Crystal record: DyFeGe (Pnma)

The starting structure is that of TmRuGe (Pnma), with Tm replaced by Dy, and Ru replaced by Fe.

VASP relaxed the atoms and the lattice in PBE, with PBE PAW potentials (Fe_pv, Ge_d, Dy_3), a 520 eV cutoff, Gaussian smearing of 0.1 eV and 4×6×4 k-points along the computed cell's own vectors. The spins are collinear and spin–orbit coupling is left out, so no moment has an orbital part. An atom's moment is the part within a sphere round it, so the atoms' moments needn't add up to the cell's. In a test, such moments on V to Ni lay typically 0.2 to 0.4 μB from measured ordered moments. In a test, a search of spin orders like the one below ended with antiparallel spins for three in four known antiferromagnets, and with parallel ones for seven in eight ferromagnets.

Computing times, on virtual CPUs of a shared Intel Xeon server
Method | k-points | Work | Runs | Total CPU time
PBE (VASP) | 4×6×4 | 1 cell of 12 atoms, relaxed | 13 | 13 h
A total includes any relaxation, mostly from another method's geometry, and further runs for band edges, spin states, other properties or references, whose cells and meshes can differ.

The 4f electrons of Dy are frozen in the core, as in Dy³⁺, so no computed moment includes theirs. By Hund's rules the free ion has 10 μB, from spin and orbit together, and a crystal's field can lower that. The PBE formation energy is against the pure elements, each relaxed by the same method, and has no fitted corrections. In a test on known compounds, such values lay typically 0.05 eV per atom from measured enthalpies, and over 0.18 in one case of ten. It doesn't show whether the crystal is stable against other compounds.

The crystal is orthorhombic (Pnma). Its 12-atom cell in extended XYZ format, in Å:
12
Lattice="6.9916 0 0 0 4.2526 0 0 0 7.2852" pbc="T T T"
Fe 5.922 3.189 4.135
Fe 1.07 1.063 3.15
Fe 2.426 3.189 6.793
Fe 4.566 1.063 0.492
Ge 2.07 1.063 0.752
Ge 4.921 3.189 6.534
Ge 5.566 1.063 2.891
Ge 1.426 3.189 4.394
Dy 6.929 1.063 5.862
Dy 0.063 3.189 1.423
Dy 3.433 1.063 5.066
Dy 3.558 3.189 2.22

Spin moments in μB, without the 4f electrons of Dy, in the same order of atoms:
PBE: 1.90 −1.90 1.90 −1.90 0.00 0.00 0.00 0.00 −0.05 0.05 −0.05 0.05

Property | Method and value
Net spin moment of the 12-atom cell, without the 4f electrons of Dy | PBE gives 0.01 μB
Formation energy | PBE gives −0.508 eV/atom
Volume | PBE gives 18.05 Å³ per atom

In PBE the state given has antiparallel spins that cancel, and no gap or one of under 0.1 eV. Its spins started with sizes of 3 μB on Fe. The crystal was first relaxed from a start with parallel spins, and two other patterns of signs were then tried at that geometry. The lower lay 42 meV per atom of Fe below the first state, so it was relaxed in its turn and is the one given. The first had parallel spins, with a net moment of 1.60 μB for this cell. An order that wasn't tried may lie lower. The relaxation kept the symmetry of the atoms and their starting spins. Any distortions of under 0.02 Å were then averaged out.